Relaxed structures from a DFT study of C on Ga's site in GaAs (F-43m)

They can include metastable forms and reference structures, such as a clean host or a free molecule. Learned potentials proposed many of the starting structures, and made any amorphous part.

A periodic cell (As27CGa26, charge +1), relaxed in r2SCAN with forces of up to 0.17 eV/Å left:
54
Lattice="-8.502 0 8.502 0 8.502 8.502 -8.502 8.502 0" pbc="T T T"
Ga -5.694 5.697 0.036
Ga -2.792 2.796 0.052
Ga -2.796 0.056 2.796
Ga -5.665 2.844 2.838
Ga -0.049 2.798 2.793
Ga -8.467 5.697 2.809
Ga -2.841 5.665 2.842
Ga -5.698 8.467 2.804
As -4.25 4.249 4.252
As -7.082 7.085 4.266
As -9.914 9.92 4.273
Ga -5.705 0.052 5.707
Ga -8.454 2.8 5.707
Ga -2.838 2.843 5.665
Ga -11.341 5.677 5.664
Ga -5.661 5.665 5.66
Ga -0.035 5.699 5.695
Ga -8.498 8.499 5.682
Ga -2.801 8.466 5.7
Ga -5.67 11.34 5.67
As -7.084 4.271 7.085
As -9.919 7.085 7.085
As -4.264 7.086 7.083
As -12.731 9.918 7.09
As -7.084 9.921 7.085
As -9.914 12.741 7.087
Ga -5.709 2.797 8.452
Ga -8.501 5.684 8.501
Ga -2.807 5.699 8.463
Ga -11.322 8.499 8.507
Ga -5.682 8.5 8.497
Ga -8.502 11.324 8.502
C -8.501 16.978 8.506
As -15.771 9.733 9.731
As -9.737 15.769 9.737
As -9.918 4.273 9.92
As -12.739 7.085 9.921
As -7.084 7.086 9.92
As -9.918 9.92 9.921
As -4.272 9.919 9.917
As -7.088 12.742 9.917
As -12.753 12.755 9.921
Ga -5.664 5.676 11.339
Ga -8.504 8.501 11.323
Ga -11.336 11.339 11.332
As -9.919 7.086 12.74
As -7.086 9.919 12.736
As -12.752 9.928 12.754
As -15.583 12.754 12.752
As -9.925 12.754 12.754
As -12.751 15.603 12.752
As -12.75 12.753 15.585
As -9.729 9.734 15.777
As -15.769 15.77 15.774

A periodic cell (As27CGa26, charge -1), relaxed in r2SCAN with forces of up to 0.23 eV/Å left:
54
Lattice="-8.502 0 8.502 0 8.502 8.502 -8.502 8.502 0" pbc="T T T"
Ga -2.769 2.782 0.038
C -8.478 8.471 0.024
Ga -0.004 2.788 2.787
Ga -5.672 2.869 2.833
As -7.098 7.101 4.248
As -4.245 4.28 4.257
As -9.934 9.928 4.252
Ga -8.469 2.78 5.738
Ga -2.816 2.872 5.679
Ga -5.662 5.703 5.67
Ga -8.505 8.526 5.67
Ga -2.754 8.499 5.75
As -7.07 4.276 7.09
As -9.916 7.094 7.086
As -4.24 7.094 7.113
As -12.744 9.931 7.066
As -7.077 9.936 7.09
As -9.902 12.795 7.102
Ga -5.711 2.786 8.494
Ga -8.494 5.689 8.508
Ga -11.33 8.527 8.498
Ga -5.661 8.524 8.516
Ga -8.495 11.359 8.508
Ga -11.294 14.225 8.564
As -15.788 9.78 9.714
As -9.824 15.782 9.815
As -9.911 4.278 9.932
As -12.748 7.1 9.907
As -7.074 7.098 9.935
As -9.912 9.937 9.927
As -12.771 12.735 9.917
As -7.087 12.795 9.917
As -4.246 9.925 9.951
Ga -11.331 5.701 11.344
Ga -14.23 8.513 11.272
Ga -8.489 8.528 11.348
Ga -14.163 14.156 11.344
Ga -8.551 14.232 11.3
Ga -11.321 16.959 11.333
Ga -11.343 11.347 11.356
As -15.588 12.735 12.737
As -9.891 7.093 12.767
As -12.738 9.897 12.767
As -7.051 9.926 12.766
As -9.896 12.729 12.786
As -12.747 15.567 12.761
Ga -14.149 11.347 14.164
Ga -16.941 14.226 14.216
Ga -11.33 14.152 14.174
Ga -14.17 16.959 14.191
As -12.719 12.731 15.608
As -15.686 15.78 15.691
As -9.698 9.758 15.818
Ga -14.201 14.231 16.959

A periodic cell (As27CGa26, charge -3), relaxed in r2SCAN with forces of up to 0.26 eV/Å left:
54
Lattice="-8.502 0 8.502 0 8.502 8.502 -8.502 8.502 0" pbc="T T T"
Ga -5.634 5.613 0.023
C -7.941 7.531 0.568
Ga -11.195 8.515 2.753
Ga -5.639 2.812 2.864
Ga -8.478 5.614 2.864
As -7.09 7.114 4.225
As -9.856 10.014 4.211
As -4.244 4.29 4.255
Ga -11.355 5.712 5.647
Ga -8.514 8.534 5.634
Ga -2.847 2.829 5.656
Ga -5.68 5.722 5.674
Ga -8.559 2.858 5.754
Ga -14.25 8.515 5.812
As -7.067 4.296 7.106
As -9.921 7.13 7.081
As -4.226 7.149 7.059
As -12.791 10.015 7.15
As -7.074 9.956 7.061
As -9.935 12.758 7.069
Ga -11.249 2.853 8.445
Ga -8.501 5.707 8.502
Ga -2.792 5.735 8.488
Ga -11.367 8.535 8.489
Ga -5.64 8.554 8.497
Ga -8.503 11.355 8.499
Ga -14.336 11.293 8.702
As -16.001 9.517 9.504
As -9.664 15.537 9.792
As -9.897 4.294 9.937
As -12.775 7.113 9.914
As -7.082 7.152 9.922
As -9.941 9.958 9.929
As -4.197 9.959 9.91
As -7.051 12.71 9.95
As -12.761 12.857 9.903
Ga -14.366 8.605 11.137
Ga -16.808 11.293 11.172
Ga -11.326 5.724 11.326
Ga -11.393 11.404 11.329
Ga -5.636 5.761 11.366
Ga -8.506 8.556 11.364
As -12.844 9.942 12.661
As -15.599 12.86 12.747
As -9.942 7.152 12.782
As -7.095 9.96 12.809
As -9.943 12.757 12.784
As -12.739 15.712 12.767
Ga -14.176 11.404 14.114
Ga -8.517 5.738 14.216
Ga -11.31 8.696 14.199
As -12.718 12.755 15.564
As -9.751 9.86 15.754
As -15.716 15.538 15.854

A periodic cell (As27CGa26, charge -3, net moment 2 μB), relaxed in r2SCAN with forces of up to 0.20 eV/Å left:
54
Lattice="-8.502 0 8.502 0 8.502 8.502 -8.502 8.502 0" pbc="T T T"
C -7.927 7.678 0.58
Ga -5.652 2.838 2.852
Ga -8.515 5.67 2.852
As -7.086 7.11 4.247
As -9.923 9.955 4.226
As -4.239 4.292 4.259
Ga -8.514 8.534 5.649
Ga -2.83 2.85 5.669
Ga -5.664 5.719 5.687
As -7.084 4.276 7.082
As -9.93 7.109 7.072
As -4.22 7.139 7.082
As -12.775 9.958 7.079
As -7.083 9.953 7.076
As -9.919 12.788 7.085
Ga -14.15 5.67 8.489
Ga -8.505 5.688 8.5
Ga -11.353 8.536 8.488
Ga -5.644 8.547 8.507
Ga -8.492 11.378 8.511
Ga -11.26 14.264 8.539
Ga -14.265 11.267 8.56
As -15.872 9.606 9.628
As -9.662 15.667 9.827
As -9.922 4.272 9.921
As -12.753 7.111 9.917
As -7.087 7.127 9.916
As -9.928 9.955 9.92
As -4.215 9.958 9.923
As -12.778 12.805 9.871
As -7.057 12.769 9.947
Ga -14.283 8.572 11.22
Ga -16.949 11.262 11.237
Ga -11.312 5.722 11.341
Ga -5.66 5.695 11.345
Ga -11.387 11.392 11.319
Ga -11.259 16.949 11.262
Ga -8.498 8.548 11.358
As -12.808 9.943 12.697
As -15.633 12.801 12.73
As -12.775 15.672 12.732
As -9.921 7.144 12.789
As -7.085 9.957 12.791
As -9.948 12.762 12.764
Ga -14.186 11.39 14.121
Ga -11.377 14.211 14.128
Ga -11.299 8.664 14.213
Ga -8.577 11.337 14.223
Ga -16.968 14.264 14.247
Ga -14.242 16.951 14.247
As -12.739 12.761 15.559
As -9.764 9.851 15.744
As -15.675 15.668 15.848
Ga -11.285 11.333 16.929

A periodic cell (As27CGa26, charge -2, net moment 1 μB), relaxed in r2SCAN with forces of up to 0.16 eV/Å left:
54
Lattice="-8.502 0 8.502 0 8.502 8.502 -8.502 8.502 0" pbc="T T T"
C -7.897 7.861 0.599
Ga -0.017 2.755 2.747
Ga -5.655 2.838 2.849
Ga -8.503 5.697 2.836
As -9.948 9.922 4.237
As -4.237 4.279 4.261
As -7.069 7.099 4.266
Ga -2.822 2.858 5.676
Ga -5.649 5.697 5.698
Ga -8.508 8.525 5.655
As -7.105 4.262 7.064
As -9.938 7.101 7.063
As -4.217 7.129 7.089
As -12.761 9.926 7.06
As -7.089 9.95 7.076
As -9.916 12.792 7.092
Ga -5.751 2.762 8.483
Ga -14.158 5.691 8.506
Ga -8.516 5.679 8.487
Ga -11.344 8.524 8.495
Ga -5.659 8.531 8.496
Ga -8.494 11.375 8.509
Ga -11.266 14.268 8.551
As -15.734 9.656 9.763
As -9.666 15.721 9.832
As -9.937 4.258 9.898
As -12.732 7.098 9.937
As -7.106 7.118 9.901
As -9.927 9.952 9.916
As -4.236 9.954 9.903
As -12.802 12.767 9.874
As -7.062 12.771 9.942
Ga -5.692 5.675 11.314
Ga -14.187 8.536 11.316
Ga -8.509 8.534 11.349
Ga -2.796 8.466 11.254
Ga -11.377 11.385 11.318
Ga -11.299 5.697 11.355
As -12.764 9.951 12.743
As -15.633 12.766 12.708
As -9.948 12.786 12.738
As -12.802 15.631 12.71
As -9.916 7.13 12.792
As -7.104 9.958 12.773
Ga -14.188 11.384 14.131
Ga -11.384 14.206 14.121
Ga -5.747 8.475 14.213
Ga -11.283 8.637 14.228
Ga -8.603 11.337 14.193
Ga -16.96 14.267 14.246
As -12.762 12.782 15.559
As -9.782 9.867 15.726
As -15.66 15.715 15.847
Ga -11.315 11.331 16.907

A periodic cell (As27CGa26, net moment 1 μB), relaxed in r2SCAN with forces of up to 0.23 eV/Å left:
54
Lattice="-8.502 0 8.502 0 8.502 8.502 -8.502 8.502 0" pbc="T T T"
Ga -2.787 2.787 0.039
Ga -0.035 2.791 2.782
Ga -5.676 2.854 2.83
Ga -5.721 8.488 2.779
As -4.251 4.262 4.245
As -7.096 7.091 4.249
As -9.932 9.923 4.253
Ga -8.466 2.791 5.715
Ga -2.833 2.854 5.666
Ga -5.667 5.681 5.655
Ga -8.507 8.514 5.667
Ga -2.785 8.48 5.721
As -7.085 4.276 7.082
As -9.924 7.092 7.077
As -4.262 7.088 7.091
As -12.747 9.923 7.072
As -7.088 9.928 7.083
As -9.915 12.768 7.087
Ga -5.717 2.793 8.464
Ga -8.506 5.689 8.497
Ga -2.803 5.714 8.507
Ga -11.333 8.513 8.495
Ga -5.676 8.515 8.501
Ga -8.504 11.345 8.499
C -8.493 16.986 8.504
As -15.785 9.756 9.713
As -9.789 15.776 9.772
As -9.921 4.273 9.918
As -12.751 7.091 9.908
As -7.084 7.092 9.918
As -9.921 9.928 9.916
As -4.262 9.923 9.931
As -12.769 12.745 9.909
As -7.091 12.771 9.911
Ga -11.342 5.684 11.337
Ga -5.671 5.662 11.333
Ga -8.502 8.515 11.327
Ga -2.812 8.498 11.308
Ga -11.347 11.342 11.336
Ga -8.517 14.216 11.297
As -9.911 7.092 12.747
As -7.076 9.92 12.747
As -15.596 12.744 12.738
As -12.756 15.581 12.748
As -12.752 9.91 12.754
As -9.919 12.74 12.764
Ga -8.495 5.716 14.203
Ga -5.691 8.499 14.192
Ga -14.17 11.341 14.16
Ga -11.344 14.164 14.165
As -12.743 12.738 15.59
As -15.729 15.783 15.721
As -9.717 9.746 15.788
Ga -14.207 14.218 16.99

A periodic cell (As64CGa63, charge -1), relaxed in r2SCAN with forces of up to 0.10 eV/Å left:
128
Lattice="-11.336 0 11.336 0 11.336 11.336 -11.336 11.336 0" pbc="T T T"
Ga -2.767 2.761 0.022
C -11.329 11.337 0.007
Ga -8.588 11.326 2.746
Ga -5.669 2.831 2.835
Ga -0.01 2.766 2.774
As -7.087 7.091 4.25
As -9.937 9.917 4.238
As -12.766 12.743 4.244
As -4.249 4.255 4.251
Ga -8.502 2.831 5.668
Ga -5.667 5.674 5.669
Ga -8.512 8.511 5.66
Ga -11.343 11.337 5.662
Ga -5.666 11.333 5.67
Ga -14.167 14.167 5.669
As -7.085 4.255 7.087
As -9.922 7.087 7.083
As -4.248 7.093 7.088
As -12.757 9.912 7.083
As -7.089 9.918 7.09
As -15.589 12.75 7.082
As -9.918 12.753 7.079
As -12.753 15.589 7.088
Ga -8.502 5.674 8.503
Ga -11.34 8.498 8.504
Ga -5.662 8.509 8.513
Ga -14.17 11.334 8.501
Ga -8.502 11.341 8.504
Ga -17.001 14.168 8.504
Ga -11.333 14.169 8.501
Ga -14.159 17.017 8.513
Ga -11.316 2.76 8.571
Ga -2.746 11.316 8.592
As -9.913 4.251 9.918
As -12.756 7.071 9.915
As -7.081 7.084 9.925
As -15.588 9.913 9.915
As -9.917 9.917 9.918
As -4.241 9.913 9.94
As -18.425 12.745 9.906
As -12.75 12.752 9.92
As -7.076 12.753 9.921
As -15.583 15.589 9.92
As -9.918 15.588 9.92
As -12.745 18.443 9.927
Ga -8.56 2.767 11.326
Ga -11.334 5.661 11.338
Ga -14.167 8.498 11.331
Ga -8.502 8.498 11.34
Ga -17.008 11.338 11.329
Ga -11.334 11.333 11.337
Ga -5.662 11.335 11.346
Ga -14.169 14.169 11.338
Ga -8.5 14.168 11.335
Ga -11.336 17.014 11.335
Ga -17.005 16.991 11.351
Ga -14.115 19.89 11.379
As -21.442 12.616 12.563
As -12.648 21.425 12.636
As -15.587 7.087 12.75
As -18.43 9.916 12.736
As -18.454 15.546 12.739
As -9.926 18.442 12.745
As -12.753 4.252 12.759
As -9.913 7.074 12.76
As -12.753 9.917 12.755
As -7.083 9.912 12.76
As -4.245 12.742 12.771
As -15.591 12.753 12.754
As -9.919 12.753 12.754
As -12.751 15.588 12.753
As -7.087 15.588 12.754
As -15.574 18.428 12.754
Ga -11.376 19.897 14.108
Ga -14.146 22.625 14.149
Ga -14.168 5.674 14.171
Ga -17.011 8.51 14.162
Ga -11.331 8.498 14.171
Ga -14.166 11.341 14.171
Ga -8.499 11.334 14.174
Ga -17.023 14.161 14.172
Ga -11.338 14.169 14.173
Ga -19.837 16.973 14.17
Ga -14.175 17.001 14.177
Ga -8.512 17.018 14.16
Ga -17 19.82 14.178
As -18.46 12.723 15.548
As -12.746 7.084 15.592
As -15.581 9.919 15.584
As -9.913 9.912 15.591
As -7.079 12.749 15.594
As -12.75 12.753 15.598
As -21.269 15.546 15.553
As -15.585 15.566 15.591
As -9.917 15.588 15.585
As -18.423 18.398 15.586
As -12.748 18.431 15.572
As -15.585 21.239 15.586
Ga -14.159 8.509 17.011
Ga -11.325 11.336 17.014
Ga -19.836 14.161 16.985
Ga -14.167 14.16 17.028
Ga -22.657 16.99 17.003
Ga -17.001 16.985 17.007
Ga -11.345 16.992 17.009
Ga -19.829 19.82 17.009
Ga -14.175 19.82 17.001
Ga -17.001 22.646 17.008
As -12.732 9.913 18.434
As -9.899 12.742 18.43
As -18.416 15.566 18.423
As -21.254 18.428 18.435
As -15.58 18.397 18.428
As -18.421 21.239 18.424
As -15.542 12.722 18.466
As -12.731 15.542 18.46
Ga -16.98 14.159 19.841
Ga -19.83 17.001 19.834
Ga -14.166 16.969 19.842
Ga -17.006 19.82 19.833
Ga -22.628 19.89 19.896
Ga -19.857 22.626 19.864
As -15.548 15.541 21.276
As -18.435 18.43 21.261
As -12.564 12.602 21.448
As -21.369 21.425 21.365
Ga -19.896 19.897 22.634
Ga -16.998 16.992 22.664

A periodic cell (As64CGa63, charge +1), relaxed in r2SCAN:
128
Lattice="-11.336 0 11.336 0 11.336 11.336 -11.336 11.336 0" pbc="T T T"
Ga -2.785 2.784 0.043
Ga -5.668 5.668 0.004
Ga -8.552 8.551 0.044
C -11.336 11.333 0.001
Ga -2.783 0.043 2.783
Ga -5.673 2.841 2.841
Ga -0.042 2.784 2.785
Ga -8.495 5.661 2.842
Ga -2.841 5.673 2.841
Ga -5.662 8.495 2.841
Ga -11.292 8.551 2.784
Ga -8.55 11.293 2.786
As -4.252 4.252 4.252
As -7.084 7.083 4.252
As -9.918 9.918 4.267
As -12.753 12.753 4.266
Ga -5.668 0.004 5.668
Ga -8.496 2.84 5.663
Ga -2.841 2.84 5.673
Ga -11.333 5.668 5.668
Ga -5.668 5.668 5.668
Ga -0.004 5.669 5.668
Ga -8.495 8.495 5.675
Ga -2.84 8.495 5.662
Ga -11.336 11.335 5.683
Ga -5.668 11.333 5.668
As -7.084 4.252 7.084
As -9.922 7.086 7.087
As -4.252 7.083 7.084
As -12.756 9.916 7.086
As -7.086 9.922 7.086
As -15.585 12.749 7.087
As -9.916 12.755 7.086
As -12.749 15.584 7.086
Ga -5.663 2.84 8.495
Ga -8.496 5.673 8.495
Ga -2.841 5.661 8.495
Ga -11.337 8.505 8.505
Ga -5.674 8.495 8.495
Ga -14.167 11.336 8.505
Ga -8.505 11.336 8.505
Ga -11.335 14.167 8.505
Ga -8.554 0.042 8.554
Ga -11.294 2.784 8.552
Ga -0.043 8.552 8.552
Ga -2.785 11.293 8.551
As -9.918 4.266 9.919
As -12.755 7.086 9.916
As -7.087 7.087 9.922
As -15.585 9.916 9.916
As -9.92 9.92 9.92
As -4.266 9.918 9.918
As -18.405 12.752 9.919
As -12.752 12.752 9.92
As -7.086 12.755 9.916
As -15.585 15.584 9.922
As -9.916 15.586 9.916
As -12.753 18.404 9.917
Ga -8.552 2.784 11.294
Ga -11.336 5.683 11.336
Ga -5.668 5.669 11.332
Ga -14.167 8.505 11.335
Ga -8.505 8.505 11.336
Ga -2.783 8.552 11.292
Ga -16.989 11.335 11.337
Ga -11.336 11.337 11.336
Ga -5.683 11.335 11.335
Ga -14.167 14.167 11.337
Ga -8.505 14.167 11.335
Ga -11.336 16.989 11.336
As -21.441 12.564 12.567
As -12.561 21.443 12.562
As -15.584 7.086 12.75
As -18.455 15.553 12.745
As -7.086 15.584 12.75
As -15.552 18.456 12.744
As -12.753 4.265 12.753
As -9.916 7.087 12.755
As -18.405 9.918 12.754
As -12.752 9.92 12.752
As -7.087 9.916 12.755
As -15.585 12.755 12.756
As -9.92 12.752 12.752
As -4.266 12.753 12.753
As -12.756 15.586 12.756
As -9.918 18.404 12.754
Ga -8.504 5.661 14.167
Ga -11.335 8.506 14.167
Ga -5.661 8.505 14.168
Ga -14.167 11.336 14.167
Ga -8.505 11.336 14.167
Ga -17.011 14.168 14.168
Ga -11.337 14.167 14.167
Ga -14.169 17.012 14.168
As -12.749 7.086 15.584
As -15.585 9.921 15.586
As -9.916 9.916 15.585
As -18.455 12.746 15.553
As -12.756 12.755 15.586
As -7.087 12.75 15.585
As -21.262 15.553 15.552
As -15.587 15.587 15.588
As -9.922 15.584 15.585
As -18.421 18.42 15.586
As -12.745 18.455 15.553
As -15.552 21.262 15.552
Ga -11.336 11.335 16.989
Ga -19.84 14.168 16.996
Ga -14.168 14.168 17.012
Ga -17.004 17.005 17.004
Ga -19.84 19.84 17.011
Ga -14.168 19.84 16.996
As -12.753 9.918 18.405
As -9.919 12.753 18.406
As -18.42 15.587 18.42
As -15.586 18.42 18.421
As -15.552 12.746 18.455
As -12.745 15.552 18.456
As -21.262 18.455 18.455
As -18.456 21.263 18.456
Ga -16.997 14.168 19.84
Ga -19.84 17.012 19.84
Ga -14.168 16.996 19.84
Ga -17.011 19.84 19.84
As -15.552 15.552 21.262
As -18.455 18.455 21.262
As -12.566 12.564 21.442
As -21.446 21.443 21.447

A periodic cell (As64CGa63, charge -1), relaxed in r2SCAN with forces of up to 0.26 eV/Å left:
128
Lattice="-11.336 0 11.336 0 11.336 11.336 -11.336 11.336 0" pbc="T T T"
Ga -8.566 11.339 2.771
As -9.926 9.917 4.244
As -12.755 12.748 4.244
As -4.249 4.251 4.251
As -7.086 7.086 4.251
Ga -5.666 5.67 5.67
Ga -8.507 8.506 5.665
Ga -11.34 11.334 5.663
Ga -14.168 14.165 5.666
As -7.085 4.251 7.086
As -9.921 7.081 7.083
As -4.247 7.087 7.088
As -12.755 9.911 7.083
As -7.083 9.917 7.086
As -15.586 12.748 7.086
As -9.918 12.749 7.081
As -12.752 15.586 7.085
Ga -8.505 5.666 8.507
Ga -11.339 8.496 8.504
Ga -5.662 8.506 8.51
Ga -14.169 11.33 8.503
Ga -8.5 11.337 8.503
Ga -17.006 14.165 8.505
Ga -11.333 14.168 8.501
Ga -14.163 17.009 8.509
As -9.919 4.241 9.922
As -12.755 7.071 9.916
As -7.081 7.081 9.922
As -15.589 9.911 9.917
As -9.917 9.914 9.918
As -4.24 9.918 9.928
As -18.428 12.748 9.917
As -12.752 12.75 9.92
As -7.077 12.75 9.92
As -15.586 15.585 9.92
As -9.919 15.585 9.922
As -12.75 18.433 9.922
C -11.337 0.021 11.338
Ga -11.333 5.661 11.338
Ga -14.167 8.496 11.332
Ga -8.502 8.496 11.341
Ga -17.009 11.334 11.332
Ga -11.335 11.331 11.337
Ga -5.662 11.332 11.342
Ga -19.898 14.107 11.347
Ga -14.171 14.167 11.339
Ga -8.499 14.166 11.335
Ga -17.005 16.997 11.35
Ga -11.335 17.013 11.337
Ga -14.115 19.89 11.359
As -21.411 12.596 12.6
As -12.616 21.392 12.624
As -18.428 9.917 12.746
As -18.443 15.555 12.741
As -15.563 18.433 12.747
As -12.748 4.241 12.753
As -15.587 7.082 12.751
As -9.912 7.073 12.76
As -12.753 9.914 12.755
As -7.082 9.91 12.758
As -15.591 12.75 12.755
As -9.918 12.749 12.755
As -4.243 12.747 12.755
As -12.75 15.585 12.752
As -7.083 15.585 12.753
As -9.919 18.432 12.752
Ga -22.661 14.107 14.112
Ga -11.356 19.887 14.121
Ga -14.124 22.648 14.125
Ga -14.165 5.665 14.167
Ga -17.007 8.505 14.165
Ga -11.331 8.496 14.171
Ga -14.168 11.337 14.172
Ga -8.5 11.33 14.173
Ga -17.021 14.162 14.175
Ga -11.338 14.167 14.174
Ga -5.664 14.165 14.169
Ga -19.832 16.981 14.175
Ga -14.17 17.005 14.175
Ga -8.506 17.008 14.165
Ga -16.995 19.824 14.174
As -12.749 7.08 15.59
As -15.585 9.917 15.588
As -9.914 9.911 15.591
As -18.447 12.728 15.561
As -12.752 12.749 15.595
As -7.082 12.747 15.589
As -21.265 15.555 15.564
As -15.582 15.571 15.585
As -9.917 15.585 15.589
As -18.417 18.409 15.591
As -12.743 18.431 15.57
As -15.568 21.252 15.572
Ga -14.161 8.506 17.01
Ga -17.002 11.343 17.006
Ga -11.33 11.332 17.011
Ga -19.834 14.161 16.988
Ga -14.171 14.163 17.024
Ga -8.502 14.164 17.008
Ga -22.658 16.996 17.003
Ga -17.002 16.984 17.007
Ga -11.347 16.994 17.009
Ga -19.834 19.825 17.014
Ga -14.171 19.824 16.998
Ga -17.002 22.655 17.006
As -12.743 9.916 18.433
As -15.558 12.729 18.449
As -9.916 12.747 18.429
As -18.424 15.572 18.425
As -12.737 15.554 18.448
As -21.261 18.433 18.444
As -15.586 18.406 18.422
As -18.436 21.252 18.44
Ga -16.985 14.162 19.837
Ga -19.834 17.005 19.838
Ga -14.17 16.978 19.838
Ga -17.01 19.823 19.837
Ga -14.103 11.34 19.904
Ga -11.343 14.106 19.901
Ga -22.647 19.889 19.894
Ga -19.882 22.648 19.885
As -15.56 15.553 21.27
As -18.438 18.43 21.264
As -12.597 12.598 21.413
As -21.386 21.393 21.393
Ga -14.108 14.107 22.665
Ga -16.998 16.995 22.661
Ga -19.887 19.887 22.651

A periodic cell (As64CGa63, net moment 1 μB), relaxed in r2SCAN with forces of up to 0.16 eV/Å left:
128
Lattice="-11.336 0 11.336 0 11.336 11.336 -11.336 11.336 0" pbc="T T T"
Ga -2.778 2.775 0.016
Ga -8.555 8.552 0.011
Ga -2.784 0.006 2.786
Ga -5.668 2.834 2.837
Ga -0.016 2.775 2.779
Ga -8.501 5.667 2.835
Ga -2.836 5.669 2.836
Ga -5.667 8.5 2.835
Ga -11.326 8.552 2.784
Ga -8.559 11.317 2.778
As -4.252 4.252 4.252
As -7.085 7.084 4.25
As -9.921 9.916 4.255
As -12.754 12.749 4.256
Ga -8.499 2.834 5.667
Ga -2.837 2.835 5.67
Ga -5.668 5.669 5.669
Ga -8.5 8.499 5.67
Ga -2.834 8.5 5.668
Ga -11.336 11.334 5.672
Ga -5.667 11.337 5.669
Ga -11.332 16.999 5.667
As -7.084 4.252 7.084
As -9.921 7.083 7.085
As -4.25 7.084 7.085
As -12.754 9.913 7.084
As -7.084 9.918 7.086
As -15.585 12.748 7.087
As -9.917 12.752 7.084
As -12.752 15.584 7.086
Ga -5.667 2.835 8.499
Ga -8.499 5.669 8.501
Ga -2.835 5.668 8.502
Ga -11.337 8.501 8.504
Ga -5.667 8.499 8.501
Ga -14.168 11.331 8.504
Ga -8.502 11.336 8.503
Ga -11.334 14.168 8.504
Ga -8.551 0.007 8.552
Ga -11.319 2.776 8.558
Ga -0.009 8.553 8.557
Ga -2.776 11.317 8.561
As -9.919 4.253 9.919
As -12.755 7.08 9.918
As -7.084 7.084 9.922
As -15.587 9.913 9.918
As -9.918 9.918 9.919
As -4.253 9.916 9.923
As -18.416 12.749 9.918
As -12.752 12.752 9.919
As -7.083 12.752 9.918
As -15.585 15.583 9.92
As -9.917 15.586 9.918
As -12.751 18.417 9.921
C -11.335 0.017 11.336
Ga -8.557 2.776 11.32
Ga -11.335 5.67 11.337
Ga -14.168 8.5 11.336
Ga -8.504 8.501 11.338
Ga -2.781 8.553 11.327
Ga -16.999 11.333 11.336
Ga -11.336 11.334 11.336
Ga -5.672 11.334 11.338
Ga -14.168 14.168 11.339
Ga -8.503 14.167 11.335
Ga -17.005 16.998 11.34
Ga -11.335 17 11.337
Ga -5.667 16.998 11.333
As -21.426 12.58 12.581
As -12.591 21.415 12.595
As -18.45 15.552 12.743
As -15.56 18.443 12.744
As -12.752 4.252 12.753
As -15.587 7.083 12.751
As -9.916 7.08 12.756
As -18.418 9.917 12.751
As -12.753 9.918 12.753
As -7.083 9.913 12.755
As -4.253 12.748 12.755
As -15.589 12.753 12.755
As -9.919 12.751 12.753
As -12.754 15.587 12.755
As -7.085 15.583 12.753
As -9.92 18.418 12.753
Ga -11.335 8.501 14.168
Ga -14.169 11.337 14.17
Ga -8.503 11.332 14.168
Ga -17.016 14.164 14.172
Ga -11.337 14.168 14.17
Ga -19.838 16.988 14.17
Ga -14.171 17.009 14.172
Ga -16.996 19.832 14.17
As -12.751 7.083 15.587
As -15.585 9.919 15.586
As -9.916 9.913 15.587
As -18.45 12.735 15.558
As -7.086 12.748 15.586
As -12.754 12.753 15.589
As -21.265 15.552 15.558
As -15.586 15.58 15.588
As -9.92 15.585 15.587
As -18.421 18.415 15.587
As -12.743 18.442 15.561
As -15.561 21.257 15.563
Ga -11.334 11.333 17
Ga -19.836 14.164 16.993
Ga -14.17 14.164 17.018
Ga -17.004 16.996 17.005
Ga -11.34 16.998 17.007
Ga -19.838 19.832 17.013
Ga -14.168 19.831 16.997
Ga -17.004 22.666 17.005
As -12.748 9.917 18.42
As -9.917 12.748 18.418
As -18.42 15.579 18.423
As -21.263 18.443 18.449
As -15.586 18.414 18.422
As -18.446 21.256 18.448
As -15.556 12.737 18.452
As -12.742 15.553 18.452
Ga -16.991 14.164 19.839
Ga -19.836 17.008 19.838
Ga -14.168 16.988 19.84
Ga -17.011 19.831 19.84
As -15.556 15.553 21.266
As -18.448 18.443 21.265
As -12.58 12.581 21.427
As -21.416 21.417 21.418

A periodic cell (As27CGa26, charge -1), relaxed in r2SCAN:
54
Lattice="-8.502 0 8.502 0 8.502 8.502 -8.502 8.502 0" pbc="T T T"
Ga -2.749 2.74 0.053
Ga -11.244 8.519 2.8
As -4.266 4.256 4.239
As -7.087 7.127 4.218
As -9.881 9.957 4.248
Ga -5.718 5.668 5.635
Ga -0.047 5.675 5.642
Ga -2.852 2.825 5.651
Ga -11.311 5.658 5.692
Ga -8.498 8.513 5.668
Ga -2.839 8.494 5.665
Ga -8.455 2.736 5.756
Ga -14.201 8.517 5.761
As -4.294 7.079 7.049
As -7.062 4.237 7.113
As -9.897 7.094 7.107
As -7.079 9.937 7.089
As -12.755 9.956 7.123
As -9.947 12.751 7.058
C -0.62 7.796 7.88
Ga -14.227 5.735 8.495
Ga -8.492 5.656 8.514
Ga -2.865 5.674 8.453
Ga -11.336 8.512 8.506
Ga -5.672 8.501 8.498
Ga -8.518 11.354 8.488
Ga -14.18 11.336 8.615
As -9.849 15.671 9.634
As -15.701 9.877 9.808
As -9.893 4.24 9.947
As -12.785 7.128 9.921
As -7.071 7.084 9.933
As -9.915 9.934 9.926
As -4.255 9.901 9.942
As -7.091 12.756 9.913
As -12.724 12.791 9.959
Ga -11.37 5.67 11.293
Ga -8.506 8.5 11.334
Ga -14.216 8.629 11.291
Ga -16.891 11.341 11.329
Ga -5.679 11.341 11.329
Ga -8.511 14.236 11.275
Ga -11.314 11.363 11.367
Ga -14.127 14.21 11.378
As -9.954 7.079 12.715
As -12.734 9.948 12.773
As -7.064 9.899 12.752
As -9.875 12.74 12.796
As -15.546 12.796 12.784
As -12.705 15.628 12.799
Ga -14.139 11.365 14.192
As -12.709 12.742 15.632
As -9.777 9.607 15.735
As -15.865 15.671 15.661
